Relaxed structures from a DFT study of InAs (F-43m) with Te on 6.25% of the As sites (1.1×10²¹ cm⁻³); periodic array of neutral dopants, at the undoped r2SCAN+rVV10 lattice

They can include metastable forms, forms that only their symmetry keeps from distorting, and reference structures, such as a clean host or a free molecule. Many lattices were held, and may come from another functional.

A doped cell (In16As15Te), relaxed in r2SCAN on the undoped crystal's lattice:
{"group": "I-43m", "cell": {"a": 12.165}, "sites": [["As", "6b", 0, 0, 0.5], ["As", "24g", 0.0017, 0.2519, 0.2519], ["In", "8c", 0.1362, 0.1362, 0.8638], ["In", "24g", 0.124, 0.124, 0.3758], ["Te", "2a", 0, 0, 0]]}
